Crystal record: CaB2SiO6 (R-3)

The starting structure is a calculated one from the Open Quantum Materials Database.

Method
We optimised the atoms and lattice with plane-wave r2SCAN in VASP, keeping the symmetry. For comparison we relaxed it with PBEsol (VASP) and the machine-learned potential MACE-MPA-0+D3(BJ).

Computing times, on virtual CPUs of a shared Intel Xeon server
Method | k-points | One run
r2SCAN (VASP) | 7×7×7 | not given
r2SCAN (GPAW) | 7×7×7 | 5 min on 8 CPUs
PBEsol (VASP) | 7×7×7 | not given
r2SCAN+D4 (VASP) | 7×7×7 | not given
HSE06 (VASP) | 4×4×4 | not given
DD-r2SCANH (VASP) | 4×4×4 | not given
G0W0@HSE06 (VASP) | 4×4×4 | not given
evGW@r2SCAN (VASP) | 4×4×4 | not given
MACE-MPA-0+D3(BJ) | n/a | under 1 s on 1 CPU
One run is the wall time to compute the 10-atom cell from scratch, at fixed geometry with those k-points, plus any analysis of its bands, orbitals and charges, which differs between methods. One run of DD-r2SCANH (VASP) leaves out the run for its permittivity.

Structure
Trigonal, R-3 (No. 148, hexagonal axes), with a = 4.624 Å, c = 15.321 Å
B 6c (0, 0, 0.2307)
O 18f (0.0620, 0.3233, 0.2349)
Si 3b (0, 0, 1/2)
Ca 3a (0, 0, 0)

Ca has 6 O at 2.39 Å; Si has 6 O at 1.79 Å; B has 3 O at 1.38 Å.

Properties
Property | Method and value
Formation energy (eV/atom) | r2SCAN gives −2.933, PBEsol gives −2.799, MACE-MPA-0+D3(BJ) gives −2.921
Mean static permittivity | PBEsol gives 8.8
Bulk modulus (GPa) | PBEsol gives 148, MACE-MPA-0+D3(BJ) gives 151
Mean electronic permittivity | PBEsol gives 3.18
Shear modulus (GPa) | PBEsol gives 80, MACE-MPA-0+D3(BJ) gives 84

TASK in the program GPAW has no result, as it didn't converge within the allowed steps.

Stability
At 0 K, PBEsol finds no imaginary vibration at the zone centre.